Relaxed structures: Cu4Si

A uniaxial stress strained Cu4Si along [110]. Positive strain is tensile. The atoms and the rest of the lattice relaxed, so that the only stress is the imposed one.

Cu4Si (I4/m), relaxed in PBEsol:
{"group": "I4/m", "cell": {"a": 5.608, "c": 3.646}, "sites": [["Cu", "8h", 0.1073, 0.6986, 0.5], ["Si", "2a", 0, 0, 0]]}

Cu4Si (I4/m), relaxed in r2SCAN+D3(BJ)-ATM:
{"group": "I4/m", "cell": {"a": 5.595, "c": 3.653}, "sites": [["Cu", "8h", 0.1077, 0.6989, 0.5], ["Si", "2a", 0, 0, 0]]}

Cu4Si (I4/m), relaxed in HSE06:
{"group": "I4/m", "cell": {"a": 5.663, "c": 3.735}, "sites": [["Cu", "8h", 0.1099, 0.6992, 0.5], ["Si", "2a", 0, 0, 0]]}

Cu4Si (I4/m), relaxed in HSE12:
{"group": "I4/m", "cell": {"a": 5.659, "c": 3.741}, "sites": [["Cu", "8h", 0.1103, 0.6995, 0.5], ["Si", "2a", 0, 0, 0]]}

Cu4Si (I4/m), -1% uniaxial strain along [110], relaxed in r2SCAN:
{"group": "C2/m", "cell": {"a": 7.868, "b": 3.685, "c": 5.572, "beta": 134.38}, "sites": [["Cu", "4i", 0.1082, 0.5, 0.8072], ["Cu", "4i", 0.1986, 0, 0.5903], ["Si", "2a", 0, 0, 0]]}

Cu4Si (I4/m), -1% uniaxial strain along [110], relaxed in PBEsol:
{"group": "C2/m", "cell": {"a": 7.851, "b": 3.663, "c": 5.563, "beta": 134.36}, "sites": [["Cu", "4i", 0.1075, 0.5, 0.8062], ["Cu", "4i", 0.1984, 0, 0.5909], ["Si", "2a", 0, 0, 0]]}

Cu4Si (I4/m), -1% uniaxial strain along [110], relaxed in r2SCAN+D3(BJ)-ATM:
{"group": "C2/m", "cell": {"a": 7.834, "b": 3.669, "c": 5.549, "beta": 134.32}, "sites": [["Cu", "4i", 0.1079, 0.5, 0.807], ["Cu", "4i", 0.1986, 0, 0.5906], ["Si", "2a", 0, 0, 0]]}

Cu4Si (I4/m), -1% uniaxial strain along [110], relaxed in HSE06:
{"group": "C2/m", "cell": {"a": 7.932, "b": 3.751, "c": 5.616, "beta": 134.35}, "sites": [["Cu", "4i", 0.11, 0.5, 0.8098], ["Cu", "4i", 0.1985, 0, 0.5883], ["Si", "2a", 0, 0, 0]]}

Cu4Si (I4/m), -1% uniaxial strain along [110], relaxed in HSE12:
{"group": "C2/m", "cell": {"a": 7.925, "b": 3.756, "c": 5.607, "beta": 134.28}, "sites": [["Cu", "4i", 0.1104, 0.5, 0.8106], ["Cu", "4i", 0.1986, 0, 0.5881], ["Si", "2a", 0, 0, 0]]}

Cu4Si (I4/m), -0.5% uniaxial strain along [110], relaxed in r2SCAN:
{"group": "C2/m", "cell": {"a": 7.907, "b": 3.675, "c": 5.596, "beta": 134.71}, "sites": [["Cu", "4i", 0.108, 0.5, 0.807], ["Cu", "4i", 0.1987, 0, 0.5907], ["Si", "2a", 0, 0, 0]]}

Cu4Si (I4/m), -0.5% uniaxial strain along [110], relaxed in PBEsol:
{"group": "C2/m", "cell": {"a": 7.891, "b": 3.654, "c": 5.586, "beta": 134.69}, "sites": [["Cu", "4i", 0.1074, 0.5, 0.806], ["Cu", "4i", 0.1985, 0, 0.5911], ["Si", "2a", 0, 0, 0]]}

Cu4Si (I4/m), -0.5% uniaxial strain along [110], relaxed in r2SCAN+D3(BJ)-ATM:
{"group": "C2/m", "cell": {"a": 7.874, "b": 3.661, "c": 5.573, "beta": 134.68}, "sites": [["Cu", "4i", 0.1078, 0.5, 0.8068], ["Cu", "4i", 0.1988, 0, 0.5909], ["Si", "2a", 0, 0, 0]]}

Cu4Si (I4/m), -0.5% uniaxial strain along [110], relaxed in HSE06:
{"group": "C2/m", "cell": {"a": 7.972, "b": 3.743, "c": 5.641, "beta": 134.7}, "sites": [["Cu", "4i", 0.1099, 0.5, 0.8094], ["Cu", "4i", 0.1989, 0, 0.5889], ["Si", "2a", 0, 0, 0]]}

Cu4Si (I4/m), -0.5% uniaxial strain along [110], relaxed in HSE12:
{"group": "C2/m", "cell": {"a": 7.965, "b": 3.749, "c": 5.633, "beta": 134.66}, "sites": [["Cu", "4i", 0.1104, 0.5, 0.8102], ["Cu", "4i", 0.1991, 0, 0.5886], ["Si", "2a", 0, 0, 0]]}

Cu4Si (I4/m), +0.5% uniaxial strain along [110], relaxed in r2SCAN:
{"group": "C2/m", "cell": {"a": 7.931, "b": 3.658, "c": 5.615, "beta": 134.67}, "sites": [["Cu", "4i", 0.1078, 0.5, 0.8068], ["Cu", "4i", 0.1988, 0, 0.591], ["Si", "2a", 0, 0, 0]]}

Cu4Si (I4/m), +0.5% uniaxial strain along [110], relaxed in PBEsol:
{"group": "C2/m", "cell": {"a": 7.919, "b": 3.638, "c": 5.607, "beta": 134.71}, "sites": [["Cu", "4i", 0.1071, 0.5, 0.8059], ["Cu", "4i", 0.1986, 0, 0.5915], ["Si", "2a", 0, 0, 0]]}

Cu4Si (I4/m), +0.5% uniaxial strain along [110], relaxed in r2SCAN+D3(BJ)-ATM:
{"group": "C2/m", "cell": {"a": 7.899, "b": 3.646, "c": 5.592, "beta": 134.67}, "sites": [["Cu", "4i", 0.1076, 0.5, 0.8067], ["Cu", "4i", 0.1988, 0, 0.5912], ["Si", "2a", 0, 0, 0]]}

Cu4Si (I4/m), +0.5% uniaxial strain along [110], relaxed in HSE06:
{"group": "C2/m", "cell": {"a": 7.998, "b": 3.727, "c": 5.662, "beta": 134.68}, "sites": [["Cu", "4i", 0.1097, 0.5, 0.8092], ["Cu", "4i", 0.199, 0, 0.5892], ["Si", "2a", 0, 0, 0]]}

Cu4Si (I4/m), +0.5% uniaxial strain along [110], relaxed in HSE12:
{"group": "C2/m", "cell": {"a": 7.986, "b": 3.735, "c": 5.652, "beta": 134.63}, "sites": [["Cu", "4i", 0.1102, 0.5, 0.81], ["Cu", "4i", 0.1992, 0, 0.589], ["Si", "2a", 0, 0, 0]]}

Cu4Si (I4/m), +1% uniaxial strain along [110], relaxed in r2SCAN:
{"group": "C2/m", "cell": {"a": 7.918, "b": 3.651, "c": 5.614, "beta": 134.37}, "sites": [["Cu", "4i", 0.1077, 0.5, 0.8069], ["Cu", "4i", 0.1988, 0, 0.5911], ["Si", "2a", 0, 0, 0]]}

Cu4Si (I4/m), +1% uniaxial strain along [110], relaxed in PBEsol:
{"group": "C2/m", "cell": {"a": 7.908, "b": 3.63, "c": 5.607, "beta": 134.42}, "sites": [["Cu", "4i", 0.107, 0.5, 0.8058], ["Cu", "4i", 0.1986, 0, 0.5917], ["Si", "2a", 0, 0, 0]]}

Cu4Si (I4/m), +1% uniaxial strain along [110], relaxed in r2SCAN+D3(BJ)-ATM:
{"group": "C2/m", "cell": {"a": 7.887, "b": 3.638, "c": 5.59, "beta": 134.36}, "sites": [["Cu", "4i", 0.1075, 0.5, 0.8067], ["Cu", "4i", 0.1988, 0, 0.5913], ["Si", "2a", 0, 0, 0]]}

Cu4Si (I4/m), +1% uniaxial strain along [110], relaxed in HSE06:
{"group": "C2/m", "cell": {"a": 7.989, "b": 3.718, "c": 5.662, "beta": 134.39}, "sites": [["Cu", "4i", 0.1096, 0.5, 0.8094], ["Cu", "4i", 0.1988, 0, 0.5892], ["Si", "2a", 0, 0, 0]]}

Cu4Si (I4/m), +1% uniaxial strain along [110], relaxed in HSE12:
{"group": "C2/m", "cell": {"a": 7.974, "b": 3.729, "c": 5.648, "beta": 134.3}, "sites": [["Cu", "4i", 0.1101, 0.5, 0.8102], ["Cu", "4i", 0.199, 0, 0.5888], ["Si", "2a", 0, 0, 0]]}

Cu4Si (I4/m), +1% uniaxial strain along [110], other dimensions held, relaxed in r2SCAN:
{"group": "C2/m", "cell": {"a": 7.947, "b": 3.663, "c": 5.648, "beta": 134.71}, "sites": [["Cu", "4i", 0.1078, 0.5, 0.4089], ["Cu", "4i", 0.1989, 0, 0.8068], ["Si", "2a", 0, 0, 0]]}

Cu4Si (I4/m), +1% uniaxial strain along [110], other dimensions held, relaxed in PBEsol:
{"group": "C2/m", "cell": {"a": 7.93, "b": 3.646, "c": 5.636, "beta": 134.71}, "sites": [["Cu", "4i", 0.1071, 0.5, 0.4084], ["Cu", "4i", 0.1986, 0, 0.8059], ["Si", "2a", 0, 0, 0]]}

Cu4Si (I4/m), +1% uniaxial strain along [110], other dimensions held, relaxed in r2SCAN+D3(BJ)-ATM:
{"group": "C2/m", "cell": {"a": 7.914, "b": 3.652, "c": 5.624, "beta": 134.71}, "sites": [["Cu", "4i", 0.1077, 0.5, 0.4087], ["Cu", "4i", 0.1989, 0, 0.8067], ["Si", "2a", 0, 0, 0]]}

Cu4Si (I4/m), +1% uniaxial strain along [110], other dimensions held, relaxed in HSE06:
{"group": "C2/m", "cell": {"a": 8.012, "b": 3.734, "c": 5.694, "beta": 134.71}, "sites": [["Cu", "4i", 0.1098, 0.5, 0.4107], ["Cu", "4i", 0.1994, 0, 0.8094], ["Si", "2a", 0, 0, 0]]}

Cu4Si (I4/m), +1% uniaxial strain along [110], other dimensions held, relaxed in HSE12:
{"group": "C2/m", "cell": {"a": 8.005, "b": 3.742, "c": 5.688, "beta": 134.71}, "sites": [["Cu", "4i", 0.1102, 0.5, 0.4108], ["Cu", "4i", 0.1997, 0, 0.8101], ["Si", "2a", 0, 0, 0]]}
